Mn5CuSe6 (R-3)

The starting structure is that of MnSe (P6_3/mmc), with 1/6 of the Mn replaced by Cu in one ordered arrangement.

PBE: plane-wave DFT (VASP), gave the structure
MACE-MPA-0: machine-learned potential, relaxed for itself
rSCAN: meta-GGA DFT (GPAW), at the PBE geometry

Computing times, on virtual CPUs of a shared server
Method | k-points | One run
PBE (VASP) | 6×6×6 | not given
rSCAN (GPAW) | 6×6×6 | 12 min on 8 CPUs
MACE-MPA-0 | n/a | under 1 s on 1 CPU
One run is the wall time to compute the 12-atom cell from scratch, at fixed geometry with those k-points, plus any analysis of its bands, orbitals and charges, which differs between methods.

The density of states is a broadened average over interpolated bands, and can be 20% or more from the value at the Fermi level itself. The formation energy's elemental references include antiferromagnetic fcc Mn. Bulk Mn5CuSe6 was computed with parallel spins. At its relaxed geometry under PBE, one antiparallel start ends about 145 meV per magnetic atom lower, so the moment, gap and stability given are not the ground state's.

data_Mn5CuSe6
_symmetry_space_group_name_H-M 'R-3'
_symmetry_Int_Tables_number 148
_cell_length_a 6.636
_cell_length_b 6.636
_cell_length_c 17.64
_cell_angle_alpha 90
_cell_angle_beta 90
_cell_angle_gamma 120
loop_
_atom_site_label
_atom_site_fract_x
_atom_site_fract_y
_atom_site_fract_z
Mn1 0 0 0.3349
Mn2 0 0 0.1659
Mn3 0 0 0.5
Cu1 0 0 0
Se1 0.0004 0.3316 0.2506

Property | PBE | MACE-MPA-0 | rSCAN
Formation energy (eV/atom) | −0.329 | −0.374 | n/a
Spin moment per atom (μB) | 1.75 | n/a | 1.98
Volume per atom (Å³) | 18.69 | 19.66 | n/a
Bulk modulus (GPa) | n/a | 56 | n/a
Density of states within 0.4 eV of E_F (states/eV per atom) | 0.63 | n/a | 0.38

It has no band gap in PBE, and the states at the Fermi level are mainly Mn d and Se p. Local-orbital LDA in the program CP2K disagrees on the volume per atom, giving 16.83 Å³.

At 0 K, MACE-MPA-0 finds no imaginary vibration at the zone centre.